Relaxed structures: GdTiO3

In GdTiO3, every Gd atom was replaced by La or Bi. Each began in the structure of GdTiO3, and the atoms and the lattice relaxed within its symmetry.

LaTiO3 (P63/mmc), unstable to distortion according to a learned potential, relaxed in PBEsol (VASP):
{"group": "P6_3/mmc", "cell": {"a": 3.723, "c": 11.627}, "sites": [["La", "2a", 0, 0, 0], ["O", "2b", 0, 0, 0.25], ["O", "4f", "1/3", "2/3", 0.0864], ["Ti", "2c", "1/3", "2/3", 0.25]]}

BiTiO3 (P63/mmc), held on the lattice of GdTiO3, relaxed in PBEsol (VASP):
{"group": "P6_3/mmc", "cell": {"a": 3.537, "c": 11.859}, "sites": [["Bi", "2a", 0, 0, 0], ["O", "2b", 0, 0, 0.25], ["O", "4f", "1/3", "2/3", 0.0905], ["Ti", "2c", "1/3", "2/3", 0.25]]}
